Relaxed structures from a DFT study of Ge on Al's site in Al2O3 (R-3c)

They can include metastable forms and reference structures, such as a clean host or a free molecule. Learned potentials proposed many of the starting structures, and made any amorphous part.

A periodic cell (Al31GeO48, charge -3), relaxed in HSE06:
80
Lattice="-4.7595 -8.2436 0 -9.5189 0 0 -4.7595 -2.7479 -8.6638" pbc="T T T"
Al -9.518 -8.161 -8.464
Al -7.195 -4.158 -8.462
Al -11.825 -4.15 -8.462
Al -14.27 -8.239 -8.424
O -13.436 -9.57 -7.581
O -8.393 -9.27 -7.63
O -11.153 -8.364 -7.573
O -15.84 -8.291 -7.583
O -13.534 -6.851 -7.581
O -8.759 -6.705 -7.597
O -10.944 -5.535 -7.596
O -6.203 -5.477 -7.575
O -13.351 -4.567 -7.629
O -8.835 -4.228 -7.596
O -11.181 -2.63 -7.573
O -6.792 -2.632 -7.621
Ge -4.75 -2.741 -7.463
Al -11.914 -6.887 -6.727
Al -7.103 -6.874 -6.728
Al -9.52 -2.712 -6.726
Al -9.512 -5.491 -6.274
Al -16.704 -9.634 -6.221
Al -11.852 -9.647 -6.219
Al -14.264 -5.439 -6.222
O -14.998 -9.72 -5.401
O -12.627 -8.129 -5.401
O -7.872 -8.101 -5.411
O -15.192 -6.87 -5.401
O -10.429 -6.852 -5.421
O -12.592 -5.609 -5.412
O -7.875 -5.606 -5.421
O -10.233 -4.018 -5.423
O -8.076 -2.765 -5.408
O -10.368 -9.615 -5.235
O -5.515 -4.17 -5.24
O -12.654 -2.689 -5.232
Al -9.524 -8.223 -4.554
Al -11.872 -4.117 -4.555
Al -7.14 -4.135 -4.555
Al -14.271 -8.238 -4.44
Al -4.753 -2.744 -4.336
Al -11.906 -6.862 -4.094
Al -7.127 -6.878 -4.095
Al -9.503 -2.731 -4.093
O -6.248 -8.24 -3.274
O -8.79 -6.955 -3.259
O -13.524 -6.94 -3.275
O -11.142 -5.381 -3.261
O -8.603 -4.133 -3.26
O -3.815 -4.109 -3.257
O -6.406 -2.871 -3.256
O -8.763 -1.288 -3.273
O -4.038 -1.245 -3.255
O -10.968 -8.183 -3.207
O -6.451 -5.403 -3.209
O -11.117 -2.881 -3.206
Al -4.744 -5.498 -2.475
Al -7.143 -1.372 -2.473
Al -2.369 -1.358 -2.474
Al -9.512 -5.49 -2.407
Al -9.52 -8.258 -1.957
Al -11.904 -4.098 -1.958
Al -7.111 -4.116 -1.957
Al -14.274 -8.239 -1.267
O -12.804 -5.47 -1.152
O -7.882 -8.353 -1.146
O -12.458 -8.341 -1.129
O -10.22 -6.752 -1.093
O -5.573 -6.614 -1.135
O -8.067 -5.476 -1.091
O -10.247 -4.25 -1.093
O -5.476 -4.194 -1.089
O -7.849 -2.651 -1.15
O -3.135 -2.645 -1.088
O -10.508 -1.52 -1.134
O -5.649 -1.39 -1.088
Al -7.216 -6.862 -0.231
Al -11.846 -6.79 -0.235
Al -9.473 -2.82 -0.235
Al -4.753 -2.742 -0.247

A periodic cell (Al31GeO48, charge +1), relaxed in DD-RSH-CAM:
80
Lattice="-4.7595 -8.2436 0 -9.5189 0 0 -4.7595 -2.7479 -8.6638" pbc="T T T"
Al -14.276 -8.245 -8.425
Al -9.533 -8.226 -8.44
Al -11.875 -4.118 -8.44
Al -7.145 -4.145 -8.441
O -13.342 -9.625 -7.584
O -8.619 -9.632 -7.565
O -15.938 -8.363 -7.583
O -11.173 -8.366 -7.58
O -8.793 -6.758 -7.585
O -13.548 -6.745 -7.584
O -10.972 -5.491 -7.586
O -6.202 -5.495 -7.581
O -13.548 -4.203 -7.562
O -8.784 -4.238 -7.585
O -6.383 -2.651 -7.563
O -11.175 -2.626 -7.58
Al -11.887 -6.864 -6.741
Al -7.146 -6.867 -6.741
Al -9.515 -2.76 -6.741
Ge -4.756 -2.747 -6.723
Al -16.617 -9.597 -6.254
Al -11.936 -9.596 -6.254
Al -14.277 -5.544 -6.254
Al -9.518 -5.498 -6.259
O -10.247 -9.753 -5.43
O -14.993 -9.734 -5.415
O -12.63 -8.124 -5.415
O -7.865 -8.136 -5.419
O -15.206 -6.881 -5.414
O -10.442 -6.874 -5.419
O -12.627 -5.61 -5.419
O -7.862 -5.612 -5.42
O -10.245 -4.009 -5.419
O -5.468 -4.004 -5.433
O -12.835 -2.74 -5.43
O -8.058 -2.748 -5.419
Al -14.276 -8.246 -4.561
Al -9.507 -8.23 -4.568
Al -11.886 -4.14 -4.568
Al -7.154 -4.125 -4.569
Al -11.897 -6.874 -4.092
Al -7.133 -6.869 -4.091
Al -9.52 -2.746 -4.091
Al -4.757 -2.748 -4.031
O -10.966 -8.25 -3.26
O -8.785 -6.986 -3.251
O -11.172 -5.384 -3.25
O -6.406 -5.373 -3.26
O -8.592 -4.118 -3.252
O -11.177 -2.863 -3.259
O -6.211 -8.244 -3.248
O -13.548 -6.985 -3.247
O -3.831 -4.124 -3.249
O -6.412 -2.862 -3.249
O -8.791 -1.259 -3.247
O -4.028 -1.258 -3.248
Al -9.516 -5.497 -2.414
Al -4.759 -5.503 -2.413
Al -7.141 -1.37 -2.413
Al -2.37 -1.374 -2.412
Al -14.276 -8.245 -1.926
Al -9.512 -8.245 -1.924
Al -11.9 -4.129 -1.923
Al -7.141 -4.118 -1.923
O -12.623 -8.357 -1.078
O -7.856 -8.362 -1.076
O -10.238 -6.759 -1.087
O -5.488 -6.759 -1.078
O -12.827 -5.505 -1.075
O -8.065 -5.492 -1.085
O -10.247 -4.245 -1.086
O -5.486 -4.239 -1.086
O -7.868 -2.628 -1.076
O -3.105 -2.638 -1.085
O -10.438 -1.378 -1.077
O -5.682 -1.375 -1.084
Al -11.88 -6.873 -0.261
Al -7.143 -6.858 -0.26
Al -9.525 -2.763 -0.26
Al -4.757 -2.75 -0.241

A periodic cell (Al31GeO48, net moment 1 μB), relaxed in DD-RSH-CAM:
80
Lattice="-4.7595 -8.2436 0 -9.5189 0 0 -4.7595 -2.7479 -8.6638" pbc="T T T"
Al -14.276 -8.245 -8.421
Al -9.521 -8.21 -8.444
Al -11.864 -4.136 -8.444
Al -7.165 -4.144 -8.444
O -13.383 -9.604 -7.576
O -8.515 -9.49 -7.604
O -11.164 -8.366 -7.577
O -15.9 -8.337 -7.576
O -13.545 -6.79 -7.576
O -8.783 -6.74 -7.588
O -10.961 -5.511 -7.588
O -6.207 -5.489 -7.578
O -13.476 -4.367 -7.604
O -8.805 -4.238 -7.588
O -11.178 -2.633 -7.578
O -6.559 -2.631 -7.605
Ge -4.757 -2.748 -6.853
Al -11.894 -6.874 -6.74
Al -7.135 -6.868 -6.74
Al -9.52 -2.75 -6.74
Al -9.517 -5.497 -6.261
Al -16.628 -9.595 -6.249
Al -11.931 -9.607 -6.249
Al -14.269 -5.532 -6.249
O -14.994 -9.732 -5.405
O -10.29 -9.712 -5.37
O -12.631 -8.126 -5.405
O -7.864 -8.125 -5.408
O -15.203 -6.88 -5.405
O -10.44 -6.871 -5.418
O -12.617 -5.617 -5.408
O -7.864 -5.612 -5.417
O -5.482 -4.062 -5.369
O -10.245 -4.012 -5.418
O -8.068 -2.753 -5.408
O -12.778 -2.721 -5.369
Al -14.276 -8.245 -4.561
Al -9.518 -8.235 -4.566
Al -11.887 -4.127 -4.566
Al -7.145 -4.13 -4.566
Al -11.897 -6.87 -4.09
Al -7.137 -6.872 -4.09
Al -9.515 -2.749 -4.09
Al -4.757 -2.749 -4.099
O -8.794 -6.981 -3.254
O -11.164 -5.379 -3.254
O -8.592 -4.129 -3.254
O -10.981 -8.236 -3.233
O -6.211 -8.245 -3.244
O -13.549 -6.984 -3.244
O -6.414 -5.395 -3.233
O -3.824 -4.118 -3.249
O -11.155 -2.859 -3.232
O -6.409 -2.871 -3.249
O -8.79 -1.259 -3.244
O -4.038 -1.255 -3.249
Al -9.517 -5.497 -2.408
Al -4.748 -5.494 -2.416
Al -7.139 -1.385 -2.416
Al -2.385 -1.369 -2.416
Al -14.276 -8.245 -1.919
Al -9.526 -8.245 -1.934
Al -11.891 -4.115 -1.934
Al -7.132 -4.132 -1.934
O -12.628 -8.359 -1.063
O -7.88 -8.362 -1.109
O -10.246 -6.756 -1.087
O -5.484 -6.763 -1.064
O -12.815 -5.483 -1.11
O -8.063 -5.5 -1.087
O -10.241 -4.239 -1.086
O -5.481 -4.239 -1.083
O -7.856 -2.649 -1.11
O -3.106 -2.633 -1.083
O -10.439 -1.372 -1.064
O -5.684 -1.378 -1.083
Al -7.162 -6.875 -0.25
Al -11.887 -6.848 -0.25
Al -9.501 -2.769 -0.25
Al -4.757 -2.749 -0.24

A periodic cell (Al31GeO48, charge -1), relaxed in DD-RSH-CAM:
80
Lattice="-4.7595 -8.2436 0 -9.5189 0 0 -4.7595 -2.7479 -8.6638" pbc="T T T"
Al -14.276 -8.245 -8.42
Al -9.512 -8.194 -8.441
Al -11.855 -4.152 -8.441
Al -7.182 -4.143 -8.44
O -13.426 -9.583 -7.568
O -8.425 -9.346 -7.621
O -11.159 -8.37 -7.577
O -15.86 -8.308 -7.568
O -13.541 -6.839 -7.569
O -8.772 -6.717 -7.59
O -10.947 -5.531 -7.59
O -6.205 -5.483 -7.578
O -13.396 -4.52 -7.621
O -8.83 -4.24 -7.591
O -11.185 -2.635 -7.577
O -6.729 -2.624 -7.623
Ge -4.756 -2.747 -7.016
Al -11.9 -6.885 -6.74
Al -7.123 -6.867 -6.74
Al -9.526 -2.739 -6.741
Al -9.517 -5.497 -6.262
Al -16.648 -9.593 -6.245
Al -11.922 -9.625 -6.246
Al -14.259 -5.516 -6.245
O -14.999 -9.73 -5.395
O -12.63 -8.131 -5.396
O -7.859 -8.109 -5.394
O -15.199 -6.877 -5.395
O -10.438 -6.871 -5.415
O -12.607 -5.628 -5.394
O -7.866 -5.611 -5.415
O -10.246 -4.013 -5.416
O -8.084 -2.756 -5.394
O -10.329 -9.678 -5.32
O -5.49 -4.113 -5.317
O -12.729 -2.702 -5.318
Al -14.276 -8.245 -4.563
Al -9.524 -8.241 -4.566
Al -11.888 -4.119 -4.565
Al -7.137 -4.133 -4.566
Al -4.757 -2.749 -4.173
Al -11.898 -6.869 -4.089
Al -7.138 -6.874 -4.088
Al -9.513 -2.749 -4.089
O -8.8 -6.977 -3.257
O -11.157 -5.377 -3.257
O -8.593 -4.137 -3.258
O -3.818 -4.113 -3.252
O -6.406 -2.879 -3.251
O -4.046 -1.253 -3.252
O -10.995 -8.224 -3.21
O -6.209 -8.246 -3.237
O -13.55 -6.986 -3.237
O -6.417 -5.411 -3.211
O -11.138 -2.854 -3.21
O -8.79 -1.257 -3.237
Al -9.517 -5.497 -2.408
Al -4.738 -5.487 -2.417
Al -7.137 -1.398 -2.417
Al -2.397 -1.365 -2.418
Al -14.277 -8.245 -1.906
Al -9.538 -8.246 -1.945
Al -11.887 -4.105 -1.945
Al -7.126 -4.141 -1.945
O -7.898 -8.361 -1.139
O -10.249 -6.753 -1.091
O -12.804 -5.468 -1.139
O -8.065 -5.503 -1.091
O -10.237 -4.238 -1.091
O -5.477 -4.239 -1.084
O -7.848 -2.666 -1.14
O -3.109 -2.63 -1.084
O -5.686 -1.382 -1.083
O -12.633 -8.359 -1.045
O -5.482 -6.767 -1.046
O -10.437 -1.368 -1.047
Al -7.186 -6.884 -0.244
Al -11.884 -6.822 -0.242
Al -9.481 -2.785 -0.243
Al -4.757 -2.75 -0.239

A periodic cell (Al31GeO48, charge -2, net moment 1 μB), relaxed in DD-RSH-CAM:
80
Lattice="-4.7595 -8.2436 0 -9.5189 0 0 -4.7595 -2.7479 -8.6638" pbc="T T T"
Al -14.277 -8.244 -8.413
Al -9.516 -8.178 -8.447
Al -11.839 -4.157 -8.446
Al -7.196 -4.154 -8.446
O -13.437 -9.575 -7.568
O -8.405 -9.296 -7.607
O -11.159 -8.372 -7.573
O -15.85 -8.302 -7.568
O -13.541 -6.851 -7.567
O -8.767 -6.712 -7.587
O -10.945 -5.539 -7.588
O -6.203 -5.481 -7.574
O -13.364 -4.559 -7.607
O -8.838 -4.239 -7.586
O -11.187 -2.633 -7.573
O -6.78 -2.634 -7.605
Ge -4.756 -2.748 -7.476
Al -11.911 -6.889 -6.728
Al -7.113 -6.874 -6.728
Al -9.524 -2.726 -6.728
Al -9.517 -5.498 -6.262
Al -16.694 -9.627 -6.217
Al -11.874 -9.648 -6.218
Al -14.264 -5.463 -6.219
O -15.004 -9.728 -5.387
O -12.628 -8.137 -5.387
O -7.857 -8.104 -5.384
O -15.196 -6.875 -5.386
O -10.437 -6.865 -5.411
O -12.604 -5.633 -5.384
O -7.873 -5.612 -5.412
O -10.24 -4.019 -5.413
O -8.09 -2.758 -5.382
O -10.349 -9.638 -5.27
O -5.516 -4.15 -5.27
O -12.685 -2.707 -5.266
Al -9.526 -8.239 -4.555
Al -11.884 -4.119 -4.555
Al -7.137 -4.136 -4.555
Al -14.275 -8.246 -4.53
Al -4.758 -2.749 -4.301
Al -11.902 -6.868 -4.082
Al -7.136 -6.876 -4.082
Al -9.513 -2.745 -4.082
O -3.816 -4.119 -3.252
O -6.415 -2.878 -3.25
O -4.041 -1.247 -3.251
O -10.984 -8.205 -3.199
O -6.211 -8.244 -3.228
O -13.549 -6.984 -3.227
O -8.797 -6.968 -3.248
O -11.151 -5.383 -3.249
O -6.438 -5.411 -3.199
O -8.601 -4.137 -3.249
O -11.128 -2.871 -3.197
O -8.789 -1.258 -3.227
Al -9.516 -5.497 -2.396
Al -4.746 -5.48 -2.432
Al -7.127 -1.393 -2.432
Al -2.397 -1.375 -2.432
Al -9.53 -8.253 -1.947
Al -11.896 -4.108 -1.947
Al -7.124 -4.132 -1.947
Al -14.277 -8.246 -1.799
O -12.557 -8.358 -1.088
O -7.894 -8.363 -1.134
O -10.237 -6.754 -1.086
O -5.521 -6.702 -1.091
O -12.808 -5.471 -1.135
O -8.069 -5.495 -1.085
O -10.243 -4.247 -1.086
O -5.478 -4.221 -1.081
O -7.848 -2.662 -1.137
O -3.123 -2.64 -1.081
O -10.473 -1.436 -1.089
O -5.67 -1.391 -1.08
Al -7.203 -6.876 -0.23
Al -11.865 -6.81 -0.231
Al -9.479 -2.806 -0.232
Al -4.756 -2.75 -0.234

A periodic cell (Al31GeO48, charge -3), relaxed in DD-RSH-CAM:
80
Lattice="-4.7595 -8.2436 0 -9.5189 0 0 -4.7595 -2.7479 -8.6638" pbc="T T T"
Al -9.512 -8.156 -8.463
Al -11.822 -4.158 -8.463
Al -7.203 -4.156 -8.462
Al -14.272 -8.239 -8.423
O -13.441 -9.574 -7.591
O -8.389 -9.277 -7.639
O -11.153 -8.367 -7.571
O -15.843 -8.285 -7.593
O -13.528 -6.852 -7.592
O -8.761 -6.702 -7.597
O -10.939 -5.535 -7.598
O -6.199 -5.474 -7.572
O -13.356 -4.571 -7.641
O -8.837 -4.231 -7.597
O -11.184 -2.629 -7.571
O -6.791 -2.623 -7.634
Ge -4.75 -2.743 -7.425
Al -11.914 -6.888 -6.728
Al -7.1 -6.872 -6.727
Al -9.522 -2.711 -6.727
Al -9.513 -5.491 -6.273
Al -16.704 -9.633 -6.215
Al -11.853 -9.645 -6.214
Al -14.264 -5.439 -6.217
O -14.995 -9.727 -5.412
O -12.623 -8.122 -5.412
O -7.877 -8.102 -5.42
O -15.199 -6.869 -5.412
O -10.432 -6.852 -5.421
O -12.591 -5.604 -5.421
O -7.875 -5.608 -5.421
O -10.232 -4.016 -5.422
O -8.072 -2.769 -5.419
O -10.376 -9.614 -5.222
O -5.512 -4.179 -5.222
O -12.65 -2.682 -5.217
Al -9.527 -8.221 -4.548
Al -11.869 -4.114 -4.548
Al -7.142 -4.138 -4.548
Al -14.272 -8.238 -4.436
Al -4.754 -2.744 -4.344
Al -11.906 -6.859 -4.102
Al -7.13 -6.879 -4.102
Al -9.502 -2.733 -4.101
O -6.262 -8.245 -3.309
O -8.794 -6.957 -3.264
O -13.523 -6.926 -3.31
O -11.142 -5.377 -3.266
O -8.601 -4.136 -3.265
O -3.807 -4.114 -3.251
O -6.414 -2.875 -3.251
O -8.751 -1.297 -3.31
O -10.97 -8.183 -3.205
O -6.45 -5.405 -3.205
O -11.116 -2.88 -3.203
O -4.038 -1.236 -3.25
Al -4.739 -5.511 -2.479
Al -7.156 -1.37 -2.479
Al -2.362 -1.347 -2.479
Al -9.512 -5.491 -2.41
Al -9.523 -8.26 -1.96
Al -11.905 -4.096 -1.96
Al -7.107 -4.117 -1.96
Al -14.273 -8.238 -1.161
O -12.802 -5.469 -1.152
O -7.848 -2.655 -1.154
O -7.885 -8.352 -1.15
O -12.476 -8.349 -1.12
O -10.224 -6.749 -1.096
O -5.557 -6.629 -1.122
O -8.069 -5.48 -1.095
O -10.243 -4.249 -1.097
O -5.474 -4.201 -1.083
O -3.13 -2.64 -1.083
O -10.503 -1.497 -1.122
O -5.655 -1.389 -1.083
Al -4.752 -2.742 -0.25
Al -7.225 -6.859 -0.228
Al -11.839 -6.785 -0.23
Al -9.47 -2.829 -0.232
